Relaxed structures: InGa2AlSb4

One point defect at a time was put into InGa2AlSb4: In-on-Al antisite; Sb vacancy; H interstitial. The perfect cell has 32 atoms. Its lattice was held, and the atoms relaxed.

InGa2AlSb4 (I-42m), relaxed in r2SCAN (our DFT code):
{"group": "I-42m", "cell": {"a": 6.246, "c": 12.509}, "sites": [["Al", "2a", 0, 0, 0], ["Ga", "4d", 0, 0.5, 0.25], ["In", "2b", 0, 0, 0.5], ["Sb", "8i", 0.2399, 0.2399, 0.8704]]}

InGa2AlSb4 (I-42m), relaxed in PBEsol (our DFT code):
{"group": "I-42m", "cell": {"a": 6.219, "c": 12.461}, "sites": [["Al", "2a", 0, 0, 0], ["Ga", "4d", 0, 0.5, 0.25], ["In", "2b", 0, 0, 0.5], ["Sb", "8i", 0.2402, 0.2402, 0.8704]]}

InGa2AlSb4 (I-42m), relaxed in SCAN+rVV10 (VASP):
{"group": "I-42m", "cell": {"a": 6.207, "c": 12.471}, "sites": [["Al", "2a", 0, 0, 0], ["Ga", "4d", 0, 0.5, 0.25], ["In", "2b", 0, 0, 0.5], ["Sb", "8i", 0.2405, 0.2405, 0.8705]]}

A neutral In-on-Al antisite in InGa2AlSb4 (I-42m), 32-atom cell, relaxed in r2SCAN (our DFT code):
{"group": "I-4m2", "cell": {"a": 8.833, "c": 25.018}, "sites": [["Al", "2b", 0, 0, 0.5], ["Al", "2c", 0, 0.5, 0.25], ["Al", "2d", 0, 0.5, 0.75], ["Ga", "16j", 0.2474, 0.2477, 0.374], ["In", "2a", 0, 0, 0], ["In", "4e", 0, 0, 0.2477], ["In", "4f", 0, 0.5, 0.0001], ["Sb", "8i", 0, 0.2394, 0.4353], ["Sb", "8i", 0, 0.2493, 0.9319], ["Sb", "8i", 0, 0.2572, 0.6868], ["Sb", "8i", 0, 0.2619, 0.1846]]}

A neutral In-on-Al antisite in InGa2AlSb4 (I-42m), 32-atom cell, relaxed in PBEsol (our DFT code):
{"group": "I-4m2", "cell": {"a": 8.795, "c": 24.922}, "sites": [["Al", "2b", 0, 0, 0.5], ["Al", "2c", 0, 0.5, 0.25], ["Al", "2d", 0, 0.5, 0.75], ["Ga", "16j", 0.2474, 0.2477, 0.3741], ["In", "2a", 0, 0, 0], ["In", "4e", 0, 0, 0.2477], ["In", "4f", 0, 0.5, 0.0002], ["Sb", "8i", 0, 0.2397, 0.4353], ["Sb", "8i", 0, 0.2494, 0.932], ["Sb", "8i", 0, 0.257, 0.6868], ["Sb", "8i", 0, 0.2617, 0.1846]]}

A neutral In-on-Al antisite in InGa2AlSb4 (I-42m), 32-atom cell, relaxed in SCAN+rVV10 (VASP):
{"group": "I-4m2", "cell": {"a": 8.778, "c": 24.943}, "sites": [["Al", "2b", 0, 0, 0.5], ["Al", "2c", 0, 0.5, 0.25], ["Al", "2d", 0, 0.5, 0.75], ["Ga", "16j", 0.2472, 0.2491, 0.6262], ["In", "2a", 0, 0, 0], ["In", "4e", 0, 0, 0.2482], ["In", "4f", 0, 0.5, 0.001], ["Sb", "8i", 0, 0.2394, 0.4348], ["Sb", "8i", 0, 0.2501, 0.9325], ["Sb", "8i", 0, 0.2572, 0.6869], ["Sb", "8i", 0, 0.2607, 0.1848]]}

A neutral Sb vacancy in InGa2AlSb4 (I-42m), 32-atom cell, relaxed in r2SCAN (our DFT code):
31
Lattice="6.2456 -6.2456 0 -6.2456 -6.2456 0 0 6.2456 -12.509" pbc="T T T"
Al -0.003 0.003 -12.423
Sb -4.819 -1.426 -10.986
Sb -1.512 -4.734 -10.899
Sb -1.54 1.54 -10.864
Sb 1.545 -1.545 -10.804
Ga -3.225 0.048 -9.386
Ga -0.048 3.225 -9.386
Ga 0.051 -3.239 -9.304
Ga 3.239 -0.051 -9.304
Sb -1.6 -1.578 -7.932
Sb 1.578 1.6 -7.932
Sb 1.522 -4.824 -7.656
Sb 4.824 -1.522 -7.656
Al -2.741 -3.505 -6.574
Al 3.117 -3.117 -6.358
In -0.007 0.007 -6.193
In 0.547 -6.792 -5.429
Sb 4.564 -4.564 -4.677
Sb -1.484 -4.762 -4.622
Sb 1.642 -1.642 -4.632
Ga -0.069 -9.091 -3.381
Ga 2.845 -6.177 -3.381
Ga -3.194 -6.17 -3.114
Ga -0.075 -3.052 -3.114
Sb -4.85 -4.559 -1.776
Sb -1.687 -1.395 -1.776
Sb -1.534 -7.665 -1.609
Sb 1.42 -4.712 -1.609
Al 6.154 -6.154 -0.158
In 3.106 -9.352 -0.058
In 3.103 -3.103 -0.008

A neutral Sb vacancy in InGa2AlSb4 (I-42m), 32-atom cell, relaxed in PBEsol (our DFT code):
31
Lattice="6.2187 -6.2187 0 -6.2187 -6.2187 0 0 6.2187 -12.4612" pbc="T T T"
Al 0.001 -0.001 -12.358
Sb -4.795 -1.424 -10.965
Sb -1.503 -4.716 -10.858
Sb -1.541 1.541 -10.816
Sb 1.544 -1.544 -10.74
Ga -3.227 0.051 -9.354
Ga -0.051 3.227 -9.354
Ga 0.039 -3.227 -9.25
Ga 3.227 -0.039 -9.25
Sb -1.601 -1.555 -7.903
Sb 1.555 1.601 -7.903
Sb 1.491 -4.823 -7.61
Sb 4.823 -1.491 -7.61
Al -2.744 -3.474 -6.538
Al 3.107 -3.107 -6.347
In -0.011 0.011 -6.159
In 0.587 -6.806 -5.408
Sb -1.447 -4.772 -4.631
Sb 4.54 -4.54 -4.645
Sb 1.642 -1.642 -4.615
Ga -0.05 -9.034 -3.369
Ga 2.815 -6.168 -3.369
Ga -3.174 -6.135 -3.114
Ga -0.084 -3.044 -3.114
Sb -4.826 -4.527 -1.78
Sb -1.691 -1.393 -1.78
Sb -1.524 -7.623 -1.606
Sb 1.404 -4.695 -1.606
Al 6.127 -6.127 -0.175
In 3.089 -9.308 -0.053
In 3.1 -3.1 -0.023

A neutral H interstitial in InGa2AlSb4 (I-42m), 32-atom cell, relaxed in r2SCAN (our DFT code):
33
Lattice="6.2456 -6.2456 0 -6.2456 -6.2456 0 0 6.2456 -12.509" pbc="T T T"
In 3.134 -3.089 -12.479
Al 0.051 0.026 -12.48
Sb -5.021 -1.787 -11.127
Sb 1.529 -1.468 -10.855
Sb -1.39 1.603 -10.888
Sb -1.456 -4.725 -10.839
H -3.839 -0.587 -10.294
Ga 3.149 0.025 -9.368
Ga 0.05 -3.084 -9.339
Ga -2.861 0.234 -9.189
Ga 0.001 3.125 -9.238
Sb 1.651 -4.561 -7.793
Sb -1.559 -1.61 -7.797
Sb 4.62 -1.576 -7.825
Sb 1.675 1.626 -7.829
In 0.018 -6.218 -6.218
Al -3.093 -3.107 -6.218
Al 3.146 -3.071 -6.185
In 0.055 0.023 -6.182
Sb 1.611 -7.885 -4.637
Sb -1.599 -4.596 -4.597
Sb 4.647 -4.595 -4.605
Sb 1.664 -1.59 -4.558
Ga 3.111 -6.251 -3.188
Ga 0.016 -9.354 -3.075
Ga -3.088 -6.209 -3.078
Ga 0.022 -3.1 -3.09
Sb 1.523 -4.777 -1.653
Sb -1.546 -1.482 -1.657
Sb -1.474 -7.709 -1.571
Sb -4.726 -4.739 -1.57
Al 6.163 -6.224 -0.051
In 3.183 -3.199 -0.051

A neutral H interstitial in InGa2AlSb4 (I-42m), 32-atom cell, relaxed in PBEsol (our DFT code):
33
Lattice="6.2187 -6.2187 0 -6.2187 -6.2187 0 0 6.2187 -12.4612" pbc="T T T"
In 3.12 -3.074 -12.432
Al 0.052 0.028 -12.432
Sb -5.007 -1.798 -11.091
Sb -1.446 -4.701 -10.791
Sb 1.521 -1.465 -10.813
Sb -1.368 1.619 -10.849
H -3.819 -0.573 -10.303
Ga 0.051 -3.068 -9.296
Ga 3.135 0.024 -9.339
Ga -2.845 0.24 -9.167
Ga 0.009 3.118 -9.173
Sb 1.641 -4.55 -7.764
Sb -1.558 -1.6 -7.77
Sb 4.592 -1.561 -7.79
Sb 1.672 1.606 -7.791
In 0.015 -6.19 -6.19
Al -3.079 -3.095 -6.191
Al 3.131 -3.062 -6.159
In 0.049 0.019 -6.157
Sb 1.596 -7.856 -4.619
Sb -1.586 -4.573 -4.573
Sb 4.631 -4.575 -4.583
Sb 1.653 -1.584 -4.539
Ga 3.095 -6.227 -3.186
Ga 0.015 -9.315 -3.053
Ga -3.074 -6.182 -3.07
Ga 0.025 -3.084 -3.07
Sb -1.546 -1.476 -1.654
Sb -1.472 -7.674 -1.564
Sb 1.52 -4.76 -1.65
Sb -4.701 -4.72 -1.562
Al 6.131 -6.197 -0.051
In 3.175 -3.194 -0.053
